Relaxed structures: YSc2Ga2N5

A uniaxial stress strained YSc2Ga2N5 along [001]. Positive strain is tensile. Indices refer to the conventional cell of the ordered crystal (Imm2). The atoms and the rest of the lattice relaxed, so that the only stress is the imposed one.

YSc2Ga2N5 (Imm2), unstable to distortion according to a learned potential, relaxed in r2SCAN:
{"group": "Imm2", "cell": {"a": 3.157, "b": 4.586, "c": 15.766}, "sites": [["Ga", "2a", 0, 0, 0.1954], ["Ga", "2a", 0, 0, 0.9997], ["N", "2b", 0, 0.5, 0.1926], ["N", "2b", 0, 0.5, 0.4124], ["N", "2b", 0, 0.5, 0.6026], ["N", "2b", 0, 0.5, 0.7991], ["N", "2b", 0, 0.5, 0.9992], ["Sc", "2a", 0, 0, 0.4041], ["Sc", "2a", 0, 0, 0.597], ["Y", "2a", 0, 0, 0.7979]]}

YSc2Ga2N5 (Imm2), unstable to distortion according to a learned potential, relaxed in r2SCAN+D3(BJ):
{"group": "Imm2", "cell": {"a": 3.145, "b": 4.568, "c": 15.705}, "sites": [["Ga", "2a", 0, 0, 0.0001], ["Ga", "2a", 0, 0, 0.1957], ["N", "2b", 0, 0.5, 0.1926], ["N", "2b", 0, 0.5, 0.4123], ["N", "2b", 0, 0.5, 0.6024], ["N", "2b", 0, 0.5, 0.7987], ["N", "2b", 0, 0.5, 0.9991], ["Sc", "2a", 0, 0, 0.4041], ["Sc", "2a", 0, 0, 0.597], ["Y", "2a", 0, 0, 0.7981]]}

YSc2Ga2N5 (Imm2), -1.6% uniaxial strain along [001], relaxed in r2SCAN:
{"group": "Imm2", "cell": {"a": 3.158, "b": 4.618, "c": 15.514}, "sites": [["Ga", "2a", 0, 0, 0.0009], ["Ga", "2a", 0, 0, 0.1965], ["N", "2b", 0, 0.5, 0.1927], ["N", "2b", 0, 0.5, 0.4123], ["N", "2b", 0, 0.5, 0.602], ["N", "2b", 0, 0.5, 0.7977], ["N", "2b", 0, 0.5, 0.9986], ["Sc", "2a", 0, 0, 0.4036], ["Sc", "2a", 0, 0, 0.597], ["Y", "2a", 0, 0, 0.7988]]}

YSc2Ga2N5 (Imm2), -1.6% uniaxial strain along [001], relaxed in LDA:
{"group": "Imm2", "cell": {"a": 3.123, "b": 4.555, "c": 15.302}, "sites": [["Ga", "2a", 0, 0, 0.0008], ["Ga", "2a", 0, 0, 0.1967], ["N", "2b", 0, 0.5, 0.1924], ["N", "2b", 0, 0.5, 0.4118], ["N", "2b", 0, 0.5, 0.6022], ["N", "2b", 0, 0.5, 0.7989], ["N", "2b", 0, 0.5, 0.9987], ["Sc", "2a", 0, 0, 0.403], ["Sc", "2a", 0, 0, 0.5965], ["Y", "2a", 0, 0, 0.7988]]}

YSc2Ga2N5 (Imm2), -1.6% uniaxial strain along [001], relaxed in r2SCAN+D3(BJ):
{"group": "Imm2", "cell": {"a": 3.148, "b": 4.597, "c": 15.454}, "sites": [["Ga", "2a", 0, 0, 0.0011], ["Ga", "2a", 0, 0, 0.1966], ["N", "2b", 0, 0.5, 0.1927], ["N", "2b", 0, 0.5, 0.4123], ["N", "2b", 0, 0.5, 0.6019], ["N", "2b", 0, 0.5, 0.7976], ["N", "2b", 0, 0.5, 0.9986], ["Sc", "2a", 0, 0, 0.4035], ["Sc", "2a", 0, 0, 0.597], ["Y", "2a", 0, 0, 0.7989]]}

YSc2Ga2N5 (Imm2), -0.8% uniaxial strain along [001], relaxed in r2SCAN:
{"group": "Imm2", "cell": {"a": 3.157, "b": 4.602, "c": 15.641}, "sites": [["Ga", "2a", 0, 0, 0.0004], ["Ga", "2a", 0, 0, 0.196], ["N", "2b", 0, 0.5, 0.1927], ["N", "2b", 0, 0.5, 0.4123], ["N", "2b", 0, 0.5, 0.6022], ["N", "2b", 0, 0.5, 0.7983], ["N", "2b", 0, 0.5, 0.9989], ["Sc", "2a", 0, 0, 0.4039], ["Sc", "2a", 0, 0, 0.597], ["Y", "2a", 0, 0, 0.7983]]}

YSc2Ga2N5 (Imm2), -0.8% uniaxial strain along [001], relaxed in LDA:
{"group": "Imm2", "cell": {"a": 3.121, "b": 4.541, "c": 15.427}, "sites": [["Ga", "2a", 0, 0, 0.0003], ["Ga", "2a", 0, 0, 0.1963], ["N", "2b", 0, 0.5, 0.1924], ["N", "2b", 0, 0.5, 0.4118], ["N", "2b", 0, 0.5, 0.6024], ["N", "2b", 0, 0.5, 0.7995], ["N", "2b", 0, 0.5, 0.999], ["Sc", "2a", 0, 0, 0.4033], ["Sc", "2a", 0, 0, 0.5965], ["Y", "2a", 0, 0, 0.7984]]}

YSc2Ga2N5 (Imm2), -0.8% uniaxial strain along [001], relaxed in r2SCAN+D3(BJ):
{"group": "Imm2", "cell": {"a": 3.146, "b": 4.583, "c": 15.58}, "sites": [["Ga", "2a", 0, 0, 0.0007], ["Ga", "2a", 0, 0, 0.1962], ["N", "2b", 0, 0.5, 0.1926], ["N", "2b", 0, 0.5, 0.4123], ["N", "2b", 0, 0.5, 0.6021], ["N", "2b", 0, 0.5, 0.798], ["N", "2b", 0, 0.5, 0.9988], ["Sc", "2a", 0, 0, 0.4038], ["Sc", "2a", 0, 0, 0.597], ["Y", "2a", 0, 0, 0.7985]]}

YSc2Ga2N5 (Imm2), +0.8% uniaxial strain along [001], relaxed in r2SCAN:
{"group": "Imm2", "cell": {"a": 3.159, "b": 4.567, "c": 15.893}, "sites": [["Ga", "2a", 0, 0, 0.1944], ["Ga", "2a", 0, 0, 0.9987], ["N", "2b", 0, 0.5, 0.1926], ["N", "2b", 0, 0.5, 0.4125], ["N", "2b", 0, 0.5, 0.6034], ["N", "2b", 0, 0.5, 0.8004], ["N", "2b", 0, 0.5, 0.9996], ["Sc", "2a", 0, 0, 0.4042], ["Sc", "2a", 0, 0, 0.5969], ["Y", "2a", 0, 0, 0.7972]]}

YSc2Ga2N5 (Imm2), +0.8% uniaxial strain along [001], relaxed in LDA:
{"group": "Imm2", "cell": {"a": 3.12, "b": 4.508, "c": 15.676}, "sites": [["Ga", "2a", 0, 0, 0.1948], ["Ga", "2a", 0, 0, 0.9989], ["N", "2b", 0, 0.5, 0.1924], ["N", "2b", 0, 0.5, 0.4119], ["N", "2b", 0, 0.5, 0.6034], ["N", "2b", 0, 0.5, 0.8014], ["N", "2b", 0, 0.5, 0.9997], ["Sc", "2a", 0, 0, 0.4037], ["Sc", "2a", 0, 0, 0.5963], ["Y", "2a", 0, 0, 0.7974]]}

YSc2Ga2N5 (Imm2), +0.8% uniaxial strain along [001], relaxed in r2SCAN+D3(BJ):
{"group": "Imm2", "cell": {"a": 3.146, "b": 4.551, "c": 15.831}, "sites": [["Ga", "2a", 0, 0, 0.1949], ["Ga", "2a", 0, 0, 0.9993], ["N", "2b", 0, 0.5, 0.1926], ["N", "2b", 0, 0.5, 0.4124], ["N", "2b", 0, 0.5, 0.6029], ["N", "2b", 0, 0.5, 0.7997], ["N", "2b", 0, 0.5, 0.9995], ["Sc", "2a", 0, 0, 0.4043], ["Sc", "2a", 0, 0, 0.5969], ["Y", "2a", 0, 0, 0.7975]]}

YSc2Ga2N5 (Imm2), +1.6% uniaxial strain along [001], relaxed in r2SCAN:
{"group": "Imm2", "cell": {"a": 3.165, "b": 4.542, "c": 16.019}, "sites": [["Ga", "2a", 0, 0, 0.1926], ["Ga", "2a", 0, 0, 0.9971], ["N", "2b", 0, 0.5, 0.0003], ["N", "2b", 0, 0.5, 0.1927], ["N", "2b", 0, 0.5, 0.4129], ["N", "2b", 0, 0.5, 0.6047], ["N", "2b", 0, 0.5, 0.8027], ["Sc", "2a", 0, 0, 0.4041], ["Sc", "2a", 0, 0, 0.5965], ["Y", "2a", 0, 0, 0.7963]]}

YSc2Ga2N5 (Imm2), +1.6% uniaxial strain along [001], relaxed in LDA:
{"group": "Imm2", "cell": {"a": 3.124, "b": 4.486, "c": 15.8}, "sites": [["Ga", "2a", 0, 0, 0.1933], ["Ga", "2a", 0, 0, 0.9975], ["N", "2b", 0, 0.5, 0.0003], ["N", "2b", 0, 0.5, 0.1925], ["N", "2b", 0, 0.5, 0.4121], ["N", "2b", 0, 0.5, 0.6044], ["N", "2b", 0, 0.5, 0.8033], ["Sc", "2a", 0, 0, 0.4037], ["Sc", "2a", 0, 0, 0.5961], ["Y", "2a", 0, 0, 0.7966]]}

YSc2Ga2N5 (Imm2), +1.6% uniaxial strain along [001], relaxed in r2SCAN+D3(BJ):
{"group": "Imm2", "cell": {"a": 3.149, "b": 4.531, "c": 15.957}, "sites": [["Ga", "2a", 0, 0, 0.1936], ["Ga", "2a", 0, 0, 0.9981], ["N", "2b", 0, 0.5, 0.1926], ["N", "2b", 0, 0.5, 0.4127], ["N", "2b", 0, 0.5, 0.6039], ["N", "2b", 0, 0.5, 0.8014], ["N", "2b", 0, 0.5, 0], ["Sc", "2a", 0, 0, 0.4042], ["Sc", "2a", 0, 0, 0.5967], ["Y", "2a", 0, 0, 0.7968]]}

YSc2Ga2N5 (Imm2), +1.6% uniaxial strain along [001], other dimensions held, relaxed in r2SCAN:
{"group": "Imm2", "cell": {"a": 3.157, "b": 4.586, "c": 16.019}, "sites": [["Ga", "2a", 0, 0, 0.1936], ["Ga", "2a", 0, 0, 0.9979], ["N", "2b", 0, 0.5, 0.1927], ["N", "2b", 0, 0.5, 0.4128], ["N", "2b", 0, 0.5, 0.604], ["N", "2b", 0, 0.5, 0.8013], ["N", "2b", 0, 0.5, 0.9999], ["Sc", "2a", 0, 0, 0.4043], ["Sc", "2a", 0, 0, 0.5968], ["Y", "2a", 0, 0, 0.7968]]}

YSc2Ga2N5 (Imm2), +1.6% uniaxial strain along [001], other dimensions held, relaxed in LDA:
{"group": "Imm2", "cell": {"a": 3.12, "b": 4.525, "c": 15.8}, "sites": [["Ga", "2a", 0, 0, 0.1941], ["Ga", "2a", 0, 0, 0.9981], ["N", "2b", 0, 0.5, 0.1925], ["N", "2b", 0, 0.5, 0.4122], ["N", "2b", 0, 0.5, 0.6039], ["N", "2b", 0, 0.5, 0.8021], ["N", "2b", 0, 0.5, 0], ["Sc", "2a", 0, 0, 0.4039], ["Sc", "2a", 0, 0, 0.5963], ["Y", "2a", 0, 0, 0.797]]}

YSc2Ga2N5 (Imm2), +1.6% uniaxial strain along [001], other dimensions held, relaxed in r2SCAN+D3(BJ):
{"group": "Imm2", "cell": {"a": 3.145, "b": 4.568, "c": 15.957}, "sites": [["Ga", "2a", 0, 0, 0.1942], ["Ga", "2a", 0, 0, 0.9986], ["N", "2b", 0, 0.5, 0.1926], ["N", "2b", 0, 0.5, 0.4127], ["N", "2b", 0, 0.5, 0.6034], ["N", "2b", 0, 0.5, 0.8004], ["N", "2b", 0, 0.5, 0.9997], ["Sc", "2a", 0, 0, 0.4044], ["Sc", "2a", 0, 0, 0.5969], ["Y", "2a", 0, 0, 0.7971]]}
